Relaxed structures: CeFe4B4

The amount of Os in CeFe4B4 was varied, by putting it in place of one Fe atom in cells of 36 and 18 atoms. In each cell the atoms and the lattice relaxed.

CeFe4B4 (P42/n), relaxed in r2SCAN (our DFT code):
{"group": "P4_2/n", "origin": 2, "cell": {"a": 6.964, "c": 3.779}, "sites": [["B", "8g", 0.0469, 0.9139, 0.3533], ["Ce", "2a", 0.25, 0.25, 0.25], ["Fe", "8g", 0.1195, 0.6354, 0.353]]}

CeFe4B4 (P42/n), relaxed in PBEsol (our DFT code):
{"group": "P4_2/n", "origin": 2, "cell": {"a": 6.921, "c": 3.775}, "sites": [["B", "8g", 0.0466, 0.914, 0.3527], ["Ce", "2a", 0.25, 0.25, 0.25], ["Fe", "8g", 0.1203, 0.6348, 0.3526]]}

CeFe4B4 (P42/n), relaxed in LDA (VASP):
{"group": "P4_2/n", "origin": 2, "cell": {"a": 6.878, "c": 3.755}, "sites": [["B", "8g", 0.0465, 0.9139, 0.3526], ["Ce", "2a", 0.25, 0.25, 0.25], ["Fe", "8g", 0.1206, 0.6347, 0.3527]]}

CeFe4B4 (P42/n), relaxed in r2SCAN+rVV10 (our DFT code):
{"group": "P4_2/n", "origin": 2, "cell": {"a": 6.947, "c": 3.773}, "sites": [["B", "8g", 0.0466, 0.9137, 0.353], ["Ce", "2a", 0.25, 0.25, 0.25], ["Fe", "8g", 0.1196, 0.6354, 0.3529]]}

CeFe4B4 (P42/n), relaxed in HSE06 (our DFT code):
{"group": "P4_2/n", "origin": 2, "cell": {"a": 6.907, "c": 3.758}, "sites": [["B", "8g", 0.0496, 0.9128, 0.3529], ["Ce", "2a", 0.25, 0.25, 0.25], ["Fe", "8g", 0.119, 0.6344, 0.3538]]}

CeFe4B4 (P42/n), relaxed in r2SCANh (our DFT code):
{"group": "P4_2/n", "origin": 2, "cell": {"a": 6.932, "c": 3.76}, "sites": [["B", "8g", 0.0479, 0.9132, 0.3526], ["Ce", "2a", 0.25, 0.25, 0.25], ["Fe", "8g", 0.1194, 0.6353, 0.3527]]}

Os substituting for Fe in CeFe4B4 (P42/n), 6.25% Os, relaxed in r2SCAN (our DFT code):
36
Lattice="0.0039 -0.012 7.5971 6.9873 0.0064 3.8022 0.0105 7.0305 -3.8095" pbc="T T T"
Fe 2.6 6.227 -1.516
B 1.438 2.372 -0.392
Fe 0.975 4.339 -0.393
B 2.361 5.635 0.393
Fe 4.304 6.124 0.388
Fe 0.806 2.585 1.528
Fe 6.211 4.489 1.491
B 1.155 4.981 1.508
Ce 3.476 3.526 1.821
Fe 4.389 0.805 2.286
B 2.103 1.157 2.3
B 4.899 5.886 2.284
Fe 2.596 6.222 2.295
B 1.451 2.361 3.405
Os 6.06 2.718 3.412
Fe 0.94 4.304 3.401
B 5.524 4.714 3.408
Ce 0.006 -0.002 3.761
Ce 0.034 6.961 3.765
Fe 2.675 0.894 4.197
B 4.621 1.357 4.23
B 2.369 5.596 4.19
Fe 4.299 6.129 4.193
Fe 0.824 2.594 5.285
Fe 6.222 4.488 5.319
B 1.171 4.935 5.301
B 5.848 1.979 5.379
Ce 3.518 3.505 5.644
Fe 4.38 0.788 6.114
B 2.095 1.153 6.095
B 4.908 5.877 6.093
Fe 6.075 2.728 7.204
B 5.562 4.663 7.2
Fe 2.683 0.9 7.994
B 4.628 1.394 7.987
B 5.837 2.054 9.04

Os substituting for Fe in CeFe4B4 (P42/n), 6.25% Os, relaxed in PBEsol (our DFT code):
36
Lattice="0.0028 -0.0115 7.5889 6.942 0.0066 3.797 0.011 6.9871 -3.8051" pbc="T T T"
Fe 2.587 6.185 -1.517
B 1.431 2.357 -0.39
Fe 0.965 4.32 -0.391
B 2.344 5.601 0.391
Fe 4.281 6.09 0.385
Fe 0.804 2.574 1.526
Fe 6.165 4.455 1.491
B 1.149 4.951 1.509
Ce 3.455 3.507 1.821
Fe 4.359 0.807 2.282
B 2.084 1.151 2.294
B 4.87 5.85 2.279
Fe 2.582 6.18 2.292
B 1.443 2.346 3.403
Os 6.027 2.698 3.408
Fe 0.928 4.28 3.398
B 5.491 4.689 3.405
Ce 0.004 0 3.759
Ce 0.035 6.919 3.764
Fe 2.652 0.885 4.19
B 4.592 1.347 4.224
B 2.354 5.555 4.182
Fe 4.275 6.097 4.187
Fe 0.822 2.582 5.281
Fe 6.175 4.453 5.313
B 1.165 4.903 5.296
B 5.811 1.96 5.373
Ce 3.497 3.482 5.64
Fe 4.345 0.787 6.106
B 2.075 1.147 6.085
B 4.878 5.841 6.083
Fe 6.04 2.707 7.196
B 5.524 4.637 7.194
Fe 2.661 0.891 7.984
B 4.598 1.394 7.974
B 5.8 2.04 9.032

Os substituting for Fe in CeFe4B4 (P42/n), 6.25% Os, relaxed in HSE06 (our DFT code):
36
Lattice="0.0066 -0.0113 7.5554 6.9341 0.0076 3.7837 0.01 6.9752 -3.788" pbc="T T T"
Fe 2.577 6.169 -1.504
B 1.415 2.361 -0.386
Fe 0.975 4.31 -0.393
B 2.349 5.609 0.391
Fe 4.277 6.074 0.391
Fe 0.808 2.569 1.517
Fe 6.16 4.461 1.482
B 1.144 4.921 1.502
Ce 3.453 3.496 1.813
Fe 4.356 0.804 2.275
B 2.109 1.142 2.288
B 4.846 5.849 2.271
Fe 2.574 6.165 2.288
B 1.426 2.349 3.39
Os 6.005 2.696 3.397
Fe 0.937 4.277 3.381
B 5.49 4.677 3.395
Ce 0.006 -0.003 3.747
Ce 0.035 6.905 3.749
Fe 2.645 0.889 4.177
B 4.579 1.33 4.206
B 2.359 5.576 4.167
Fe 4.273 6.08 4.175
Fe 0.826 2.579 5.255
Fe 6.174 4.464 5.289
B 1.159 4.878 5.275
B 5.811 1.974 5.356
Ce 3.499 3.478 5.603
Fe 4.352 0.788 6.084
B 2.102 1.139 6.061
B 4.857 5.84 6.06
Fe 6.026 2.701 7.163
B 5.539 4.619 7.165
B 4.586 1.362 7.943
Fe 2.655 0.897 7.954
B 5.798 2.051 8.989

Os substituting for Fe in CeFe4B4 (P42/n), 6.25% Os, relaxed in r2SCANh (our DFT code):
36
Lattice="0.0047 -0.0118 7.5617 6.9573 0.0066 3.7852 0.0102 7.0007 -3.7917" pbc="T T T"
Fe 2.586 6.199 -1.51
B 1.428 2.367 -0.387
Fe 0.975 4.32 -0.39
B 2.355 5.619 0.389
Fe 4.286 6.096 0.386
Fe 0.805 2.576 1.522
Fe 6.184 4.473 1.485
B 1.148 4.95 1.503
Ce 3.462 3.51 1.814
Fe 4.371 0.801 2.273
B 2.103 1.148 2.288
B 4.871 5.866 2.271
Fe 2.583 6.194 2.284
B 1.438 2.356 3.392
Os 6.03 2.707 3.399
Fe 0.938 4.287 3.386
B 5.504 4.694 3.396
Ce 0.007 -0.003 3.75
Ce 0.033 6.931 3.752
Fe 2.661 0.891 4.176
B 4.597 1.343 4.208
B 2.363 5.583 4.168
Fe 4.282 6.102 4.173
Fe 0.821 2.585 5.262
Fe 6.197 4.473 5.295
B 1.162 4.905 5.279
B 5.827 1.976 5.359
Ce 3.506 3.49 5.612
Fe 4.364 0.785 6.085
B 2.095 1.143 6.064
B 4.88 5.857 6.062
Fe 6.049 2.716 7.171
B 5.547 4.638 7.17
B 4.603 1.377 7.948
Fe 2.67 0.898 7.956
B 5.815 2.051 8.997

Os substituting for Fe in CeFe4B4 (P42/n), 12.5% Os, relaxed in r2SCAN (our DFT code):
18
Lattice="0.0024 -0.0089 3.8129 7.004 0.0259 0.0044 0.0259 7.0898 -0.0164" pbc="T T T"
Fe 2.67 0.906 0.405
B 4.62 1.364 0.425
B 2.385 5.694 0.398
Fe 4.321 6.208 0.397
B 5.852 1.965 1.524
Fe 0.831 2.613 1.513
Fe 6.262 4.602 1.512
B 1.184 5.033 1.513
Ce 3.511 3.557 1.777
Fe 4.38 0.803 2.32
B 2.125 1.179 2.314
B 4.904 5.951 2.3
Fe 2.623 6.285 2.301
B 1.472 2.391 3.419
Os 6.076 2.774 3.424
Fe 1.007 4.363 3.416
B 5.531 4.767 3.419
Ce 0.05 7.031 3.725

Os substituting for Fe in CeFe4B4 (P42/n), 12.5% Os, relaxed in PBEsol (our DFT code):
18
Lattice="0.0011 -0.0086 3.8082 6.9589 0.0263 0.0021 0.0264 7.0478 -0.0158" pbc="T T T"
Fe 2.647 0.897 0.403
B 4.591 1.36 0.423
B 2.369 5.657 0.396
Fe 4.297 6.179 0.396
B 5.82 1.945 1.522
Fe 0.826 2.601 1.511
Fe 6.214 4.568 1.511
B 1.179 5.002 1.512
Ce 3.491 3.537 1.774
Fe 4.346 0.806 2.316
B 2.106 1.174 2.307
B 4.873 5.916 2.294
Fe 2.61 6.245 2.297
B 1.463 2.377 3.415
Os 6.041 2.755 3.419
Fe 0.995 4.343 3.413
B 5.496 4.744 3.417
Ce 0.049 6.99 3.718

Os substituting for Fe in CeFe4B4 (P42/n), 12.5% Os, relaxed in LDA (VASP):
18
Lattice="0.0011 -0.009 3.7885 6.9172 0.0272 0.002 0.0273 7.0129 -0.0165" pbc="T T T"
Fe 2.628 0.89 0.401
B 4.56 1.349 0.422
B 2.357 5.628 0.393
Fe 4.271 6.153 0.394
B 5.786 1.923 1.514
Fe 0.823 2.591 1.503
Fe 6.179 4.552 1.503
B 1.174 4.977 1.505
Ce 3.471 3.52 1.763
Fe 4.315 0.801 2.305
B 2.093 1.168 2.295
B 4.843 5.889 2.281
Fe 2.596 6.215 2.285
B 1.459 2.366 3.398
Os 6.005 2.744 3.4
Fe 0.992 4.322 3.394
B 5.462 4.728 3.398
Ce 0.052 6.953 3.698

Os substituting for Fe in CeFe4B4 (P42/n), 12.5% Os, relaxed in r2SCAN+rVV10 (our DFT code):
18
Lattice="0.0021 -0.009 3.8067 6.9861 0.0261 0.0038 0.0262 7.0734 -0.0164" pbc="T T T"
Fe 2.662 0.904 0.404
B 4.607 1.363 0.424
B 2.38 5.678 0.396
Fe 4.31 6.195 0.396
B 5.84 1.956 1.522
Fe 0.828 2.608 1.511
Fe 6.245 4.591 1.51
B 1.18 5.023 1.511
Ce 3.503 3.549 1.774
Fe 4.368 0.802 2.315
B 2.117 1.175 2.309
B 4.893 5.938 2.294
Fe 2.617 6.27 2.296
B 1.472 2.387 3.414
Os 6.06 2.768 3.419
Fe 1.004 4.354 3.41
B 5.515 4.757 3.415
Ce 0.05 7.015 3.718

Os substituting for Fe in CeFe4B4 (P42/n), 12.5% Os, relaxed in HSE06 (our DFT code):
18
Lattice="0.0048 -0.0093 3.7918 6.9507 0.0279 0.0089 0.028 7.0357 -0.0171" pbc="T T T"
Fe 2.637 0.9 0.407
B 4.576 1.336 0.423
B 2.375 5.67 0.396
Fe 4.293 6.162 0.401
B 5.811 1.955 1.519
Fe 0.834 2.606 1.504
Fe 6.216 4.579 1.504
B 1.174 4.972 1.506
Ce 3.495 3.529 1.759
Fe 4.35 0.801 2.31
B 2.136 1.166 2.303
B 4.855 5.915 2.287
Fe 2.606 6.227 2.292
B 1.453 2.38 3.405
Os 6.023 2.751 3.409
Fe 1.008 4.335 3.395
B 5.498 4.73 3.408
Ce 0.053 6.972 3.706

Os substituting for Fe in CeFe4B4 (P42/n), 12.5% Os, relaxed in r2SCANh (our DFT code):
18
Lattice="0.0032 -0.0093 3.795 6.9739 0.0271 0.0059 0.0272 7.0602 -0.017" pbc="T T T"
Fe 2.655 0.902 0.402
B 4.595 1.351 0.421
B 2.38 5.678 0.394
Fe 4.304 6.184 0.395
B 5.829 1.958 1.52
Fe 0.83 2.607 1.508
Fe 6.238 4.59 1.507
B 1.177 5.005 1.508
Ce 3.499 3.542 1.767
Fe 4.362 0.8 2.308
B 2.127 1.171 2.302
B 4.879 5.932 2.286
Fe 2.614 6.256 2.289
B 1.464 2.386 3.407
Os 6.046 2.764 3.411
Fe 1.007 4.345 3.401
B 5.511 4.748 3.408
Ce 0.052 6.998 3.706
